Relaxed structures: Al7As5Sb2

The amount of Ge in Al7As5Sb2 was varied, by putting it in place of one As atom (site 2 of 3) in cells of 28 and 14 atoms. In each cell the atoms and the lattice relaxed.

Al7As5Sb2 (Imm2), relaxed in PBEsol (VASP):
{"group": "Imm2", "cell": {"a": 4.118, "b": 28.892, "c": 5.794}, "sites": [["Al", "2a", 0, 0, 0.0077], ["Al", "4d", 0, 0.136, 0.0105], ["Al", "4d", 0, 0.2919, 0.9746], ["Al", "4d", 0, 0.4315, 0.0089], ["As", "2b", 0, 0.5, 0.7521], ["As", "4d", 0, 0.0683, 0.751], ["As", "4d", 0, 0.3638, 0.7486], ["Sb", "4d", 0, 0.2116, 0.7516]]}

Ge substituting for As (site 2 of 3) in Al7As5Sb2 (Imm2), 10% Ge, relaxed in r2SCAN (VASP):
28
Lattice="-4.0599 0 -5.873 -4.06 0 5.8732 -2.0299 14.4915 -2.9365" pbc="T T T"
As -6.083 12.506 -7.351
Al -4.06 8.453 -5.683
As -4.053 1.985 -4.415
Sb -4.06 6.112 -4.438
As -4.06 10.527 -4.418
Al -6.09 1.964 -2.994
Al -6.078 10.583 -3.003
Al -6.09 6.01 -2.745
Al -2.03 6.039 -2.747
As -6.09 0 -1.478
Ge -2.03 0 -1.503
As -6.09 3.929 -1.465
As -2.03 3.964 -1.481
Sb -6.09 8.36 -1.503
Sb -2.03 8.38 -1.502
As -6.097 12.501 -1.479
Al -8.131 3.898 -0.068
Al -4.048 3.908 -0.066
Al -4.06 12.528 -0.058
Al -4.025 0 -0.037
Al -0.035 0 -0.038
Al -8.12 12.531 -0.029
Al -4.06 8.482 0.191
Sb -4.06 6.132 1.434
As -4.067 1.99 1.457
As -4.06 10.563 1.472
Al -6.09 1.96 2.908
Al -6.101 10.594 2.868

Ge substituting for As (site 2 of 3) in Al7As5Sb2 (Imm2), 10% Ge, relaxed in PBEsol (VASP):
28
Lattice="-4.0536 0 -5.8747 -4.0533 0 5.8746 -2.0268 14.4873 -2.9374" pbc="T T T"
As -6.071 12.506 -7.351
Al -4.054 8.447 -5.684
As -4.044 1.982 -4.414
Sb -4.054 6.107 -4.445
As -4.054 10.527 -4.422
Al -6.08 1.959 -2.996
Al -6.068 10.579 -3.002
Al -6.081 6.007 -2.745
Al -2.027 6.041 -2.747
As -6.08 0 -1.472
Ge -2.025 0 -1.5
As -6.08 3.922 -1.466
As -2.027 3.961 -1.485
Sb -6.08 8.357 -1.509
Sb -2.027 8.381 -1.507
As -6.089 12.5 -1.479
Al -8.12 3.895 -0.068
Al -4.041 3.908 -0.065
Al -4.054 12.528 -0.059
Al -4.016 0 -0.039
Al -0.036 0 -0.039
Al -8.106 12.531 -0.027
Al -4.054 8.481 0.192
Sb -4.053 6.131 1.428
As -4.062 1.988 1.459
As -4.053 10.566 1.472
Al -6.079 1.957 2.91
Al -6.093 10.593 2.869

Ge substituting for As (site 2 of 3) in Al7As5Sb2 (Imm2), 20% Ge, relaxed in r2SCAN (VASP):
14
Lattice="-4.0304 0 0 0 0 -5.9153 2.0152 -14.559 -2.9576" pbc="T T T"
As -2.015 -12.535 -7.408
Sb -2.015 -8.41 -7.433
Al 0 -12.561 -5.952
Al 0 -3.933 -5.988
Al 0 0 -5.884
Al 0 -8.491 -5.722
Sb 0 -6.149 -4.475
As 0 -2.023 -4.45
As 0 -10.568 -4.449
Al -2.015 -10.626 -3.031
Al -2.015 -1.998 -2.995
Al -2.015 -6.068 -2.764
As -2.015 -3.991 -1.492
Ge -2.015 0 -1.546

Ge substituting for As (site 2 of 3) in Al7As5Sb2 (Imm2), 20% Ge, relaxed in PBEsol (VASP):
14
Lattice="-4.0249 0 0 0 0 -5.9105 2.0125 -14.5576 -2.9552" pbc="T T T"
As -2.012 -12.538 -7.4
Sb -2.012 -8.411 -7.433
Al 0 -3.931 -5.982
Al 0 -12.567 -5.945
Al 0 0 -5.887
Al 0 -8.489 -5.717
Sb 0 -6.147 -4.477
As 0 -10.572 -4.449
As 0 -2.019 -4.444
Al -2.012 -10.627 -3.027
Al -2.012 -1.99 -2.99
Al -2.012 -6.069 -2.762
As -2.012 -3.985 -1.494
Ge -2.012 0 -1.531
